Relaxed structures: Sn2S3Te

Superlattices of Sn2S3Te and Zr2S3Te were built with (100) interfaces. Each has n planes of Sn and then n of Zr, and n was varied. Indices refer to the conventional cell of the ordered crystal (C2). Each stands free: its atoms and lattice relaxed, so the two kinds of layer share one in-plane lattice. The two pure crystals are given unstrained, in the same structure.

Sn2S3Te (C2), relaxed in PBE (CP2K):
{"group": "C2", "cell": {"a": 11.79, "b": 6.097, "c": 6.412, "beta": 118.32}, "sites": [["S", "2a", 0, 0.1156, 0], ["S", "4c", 0.2479, 0.1451, 0.7731], ["Sn", "4c", 0.1261, 0.8774, 0.8767], ["Te", "2b", 0, 0.5896, 0.5]]}

ZrSnS3Te (P1), 1 + 1 superlattice, relaxed in PBEsol (VASP):
6
Lattice="0.0194 -5.7219 0.0919 -5.8995 0.0201 -0.0725 -2.6309 -2.774 -5.3858" pbc="T T T"
S -2.676 -7.728 -5.162
Sn -7.13 -3.469 -4.086
S -2.703 -4.855 -2.633
S -5.756 -2.072 -2.638
Zr -1.301 -6.312 -1.318
Te -3.012 -2.432 -0.202

ZrSnS3Te (P1), 1 + 1 superlattice, relaxed in PBE (CP2K):
6
Lattice="0.036 -6.0435 0.0934 -6.2589 0.0375 -0.0345 -2.7498 -2.9228 -5.3461" pbc="T T T"
S -2.755 -8.259 -5.161
Sn -7.534 -3.662 -4.032
S -2.737 -5.13 -2.607
S -6.217 -2.161 -2.563
Zr -1.374 -6.673 -1.308
Te -3.164 -2.431 -0.15

ZrSnS3Te (P2), 2 + 2 superlattice, relaxed in PBEsol (VASP):
{"group": "P2", "cell": {"a": 5.893, "b": 5.843, "c": 10.623, "beta": 92.71}, "sites": [["S", "1a", 0, 0.1333, 0], ["S", "1d", 0.5, 0.6294, 0.5], ["S", "2e", 0.0007, 0.6331, 0.2472], ["S", "2e", 0.4875, 0.1364, 0.2487], ["Sn", "2e", 0.2412, 0.8785, 0.1269], ["Te", "1b", 0, 0.0893, 0.5], ["Te", "1c", 0.5, 0.5733, 0], ["Zr", "2e", 0.2575, 0.3894, 0.369]]}

ZrSnS3Te (P2), 2 + 2 superlattice, relaxed in PBE (CP2K):
{"group": "P2", "cell": {"a": 6.304, "b": 6.122, "c": 10.602, "beta": 93.47}, "sites": [["S", "1a", 0, 0.1191, 0], ["S", "1d", 0.5, 0.6093, 0.5], ["S", "2e", 0.0226, 0.631, 0.246], ["S", "2e", 0.4685, 0.1398, 0.2495], ["Sn", "2e", 0.2432, 0.8784, 0.1257], ["Te", "1b", 0, 0.1072, 0.5], ["Te", "1c", 0.5, 0.5934, 0], ["Zr", "2e", 0.2559, 0.3863, 0.3704]]}

ZrSnS3Te (P1), 3 + 3 superlattice, relaxed in r2SCAN (VASP):
18
Lattice="0.0082 -6.0238 0.0219 -6.2656 0.0086 -0.0503 -2.0823 -2.9512 -15.8175" pbc="T T T"
Sn -6.918 -3.679 -14.603
S -2.098 -5.182 -13.31
S -5.6 -8.182 -13.229
Zr -7.006 -6.642 -12.003
S -5.56 -5.292 -10.617
Te -2.487 -2.286 -10.605
Zr -4.155 -6.626 -9.182
S -5.525 -2.125 -7.929
S -2.799 -5.199 -7.772
Zr -4.168 -3.618 -6.594
Te -5.909 -5.394 -5.33
S -2.81 -2.322 -5.083
Sn -1.28 -3.754 -3.854
S -2.771 -5.199 -2.591
S -6.191 -2.222 -2.6
Sn -1.43 -0.746 -1.363
S -6.255 -5.312 -0.079
Te -3.151 -2.456 -0.083

ZrSnS3Te (P1), 3 + 3 superlattice, relaxed in PBEsol (VASP):
18
Lattice="0.0329 -5.8267 0.0473 -6.019 0.0345 -0.079 -2.0608 -2.7792 -15.78" pbc="T T T"
S -2.055 -7.863 -15.696
Sn -6.688 -3.488 -14.54
S -2.158 -4.991 -13.226
S -5.308 -7.833 -13.126
Zr -6.772 -6.343 -11.932
S -5.383 -4.94 -10.56
Te -2.477 -2.264 -10.569
Zr -4.032 -6.325 -9.143
S -5.452 -1.988 -7.926
S -2.578 -4.994 -7.754
Zr -3.991 -3.421 -6.644
Te -5.675 -5.273 -5.453
S -2.734 -2.132 -5.063
Sn -1.188 -3.602 -3.891
S -5.81 -2.068 -2.681
S -2.688 -4.963 -2.541
Sn -1.351 -0.725 -1.365
Te -3.081 -2.488 -0.168

ZrSnS3Te (P1), 3 + 3 superlattice, relaxed in PBE (CP2K):
18
Lattice="0.0169 -6.1057 0.039 -6.3503 0.0178 -0.0485 -2.1012 -2.9435 -15.8402" pbc="T T T"
S -2.106 -8.348 -15.783
Sn -6.993 -3.697 -14.576
S -2.109 -5.242 -13.259
S -5.658 -8.217 -13.182
Zr -7.095 -6.698 -11.947
S -5.625 -5.331 -10.582
Te -2.545 -2.292 -10.628
Zr -4.197 -6.69 -9.18
S -5.591 -2.111 -7.948
S -2.815 -5.257 -7.78
Zr -4.211 -3.645 -6.653
Te -5.959 -5.446 -5.403
S -2.862 -2.348 -5.129
Sn -1.261 -3.793 -3.906
S -2.783 -5.207 -2.561
S -6.253 -2.191 -2.647
Sn -1.456 -0.754 -1.358
Te -3.223 -2.498 -0.11

ZrSnS3Te (P21), 4 + 4 superlattice, relaxed in PBEsol (VASP):
{"group": "P2_1", "cell": {"a": 5.924, "b": 5.797, "c": 21.365, "beta": 92.77}, "sites": [["S", "2a", 0.2378, 0.1282, 0.5015], ["S", "2a", 0.2407, 0.6347, 0.1246], ["S", "2a", 0.2444, 0.1506, 0.9971], ["S", "2a", 0.2455, 0.1272, 0.2446], ["S", "2a", 0.2588, 0.6284, 0.6275], ["S", "2a", 0.2694, 0.1332, 0.7509], ["Sn", "2a", 0.0006, 0.3809, 0.0606], ["Sn", "2a", 0.4866, 0.3787, 0.1865], ["Te", "2a", 0.2298, 0.589, 0.3711], ["Te", "2a", 0.2694, 0.572, 0.8812], ["Zr", "2a", 0.0188, 0.3902, 0.5608], ["Zr", "2a", 0.4976, 0.8869, 0.3079]]}

ZrSnS3Te (P21), 4 + 4 superlattice, relaxed in PBE (CP2K):
{"group": "P2_1", "cell": {"a": 6.311, "b": 6.092, "c": 21.294, "beta": 93.33}, "sites": [["S", "2a", 0.2175, 0.1293, 0.501], ["S", "2a", 0.2272, 0.1536, 0.9977], ["S", "2a", 0.2398, 0.6199, 0.125], ["S", "2a", 0.2589, 0.6068, 0.6266], ["S", "2a", 0.2656, 0.1263, 0.2454], ["S", "2a", 0.2888, 0.1364, 0.7511], ["Sn", "2a", 0.0028, 0.8823, 0.9389], ["Sn", "2a", 0.486, 0.3774, 0.1862], ["Te", "2a", 0.2288, 0.6067, 0.3704], ["Te", "2a", 0.267, 0.5921, 0.8805], ["Zr", "2a", 0.0166, 0.3857, 0.5609], ["Zr", "2a", 0.497, 0.8835, 0.3087]]}

Zr2S3Te (C2), relaxed in PBEsol (VASP):
{"group": "C2", "cell": {"a": 12.306, "b": 5.822, "c": 5.837, "beta": 117.36}, "sites": [["S", "2a", 0, 0.1256, 0], ["S", "4c", 0.2487, 0.6273, 0.2384], ["Te", "2b", 0, 0.5909, 0.5], ["Zr", "4c", 0.1311, 0.8894, 0.8961]]}

Zr2S3Te (C2), relaxed in PBE (CP2K):
{"group": "C2", "cell": {"a": 12.392, "b": 6.078, "c": 6.203, "beta": 118.12}, "sites": [["S", "2a", 0, 0.1073, 0], ["S", "4c", 0.2479, 0.6303, 0.2174], ["Te", "2b", 0, 0.6083, 0.5], ["Zr", "4c", 0.1303, 0.8869, 0.8921]]}
